Relaxed structures: Fe3Ga

In Fe3Ga, one Ga atom in 8 was replaced by Nb, W or Ir. All runs used one cell of 32 atoms, in which the atoms and the lattice relaxed.

Nb substituting for Ga in Fe3Ga (Pm-3m), 1 in 8, spin-polarized, relaxed in r2SCAN (VASP):
{"group": "Pm-3m", "cell": {"a": 7.304}, "sites": [["Fe", "12i", 0, 0.2554, 0.2554], ["Fe", "12j", 0.2518, 0.2518, 0.5], ["Ga", "1b", 0.5, 0.5, 0.5], ["Ga", "3c", 0, 0.5, 0.5], ["Ga", "3d", 0, 0, 0.5], ["Nb", "1a", 0, 0, 0]]}

Nb substituting for Ga in Fe3Ga (Pm-3m), 1 in 8, spin-polarized, relaxed in PBEsol (VASP):
{"group": "Pm-3m", "cell": {"a": 7.214}, "sites": [["Fe", "12i", 0, 0.2547, 0.2547], ["Fe", "12j", 0.2511, 0.2511, 0.5], ["Ga", "1b", 0.5, 0.5, 0.5], ["Ga", "3c", 0, 0.5, 0.5], ["Ga", "3d", 0, 0, 0.5], ["Nb", "1a", 0, 0, 0]]}

W substituting for Ga in Fe3Ga (Pm-3m), 1 in 8, spin-polarized, relaxed in r2SCAN (VASP):
{"group": "Pm-3m", "cell": {"a": 7.286}, "sites": [["Fe", "12i", 0, 0.2532, 0.2532], ["Fe", "12j", 0.2513, 0.2513, 0.5], ["Ga", "1b", 0.5, 0.5, 0.5], ["Ga", "3c", 0, 0.5, 0.5], ["Ga", "3d", 0, 0, 0.5], ["W", "1a", 0, 0, 0]]}

W substituting for Ga in Fe3Ga (Pm-3m), 1 in 8, spin-polarized, relaxed in PBEsol (VASP):
{"group": "Pm-3m", "cell": {"a": 7.196}, "sites": [["Fe", "12i", 0, 0.2524, 0.2524], ["Fe", "12j", 0.2508, 0.2508, 0.5], ["Ga", "1b", 0.5, 0.5, 0.5], ["Ga", "3c", 0, 0.5, 0.5], ["Ga", "3d", 0, 0, 0.5], ["W", "1a", 0, 0, 0]]}

Ir substituting for Ga in Fe3Ga (Pm-3m), 1 in 8, spin-polarized, relaxed in r2SCAN (VASP):
{"group": "Pm-3m", "cell": {"a": 7.306}, "sites": [["Fe", "12i", 0, 0.253, 0.253], ["Fe", "12j", 0.2509, 0.2509, 0.5], ["Ga", "1b", 0.5, 0.5, 0.5], ["Ga", "3c", 0, 0.5, 0.5], ["Ga", "3d", 0, 0, 0.5], ["Ir", "1a", 0, 0, 0]]}

Ir substituting for Ga in Fe3Ga (Pm-3m), 1 in 8, spin-polarized, relaxed in PBEsol (VASP):
{"group": "Pm-3m", "cell": {"a": 7.186}, "sites": [["Fe", "12i", 0, 0.2512, 0.2512], ["Fe", "12j", 0.2502, 0.2502, 0.5], ["Ga", "1b", 0.5, 0.5, 0.5], ["Ga", "3c", 0, 0.5, 0.5], ["Ga", "3d", 0, 0, 0.5], ["Ir", "1a", 0, 0, 0]]}
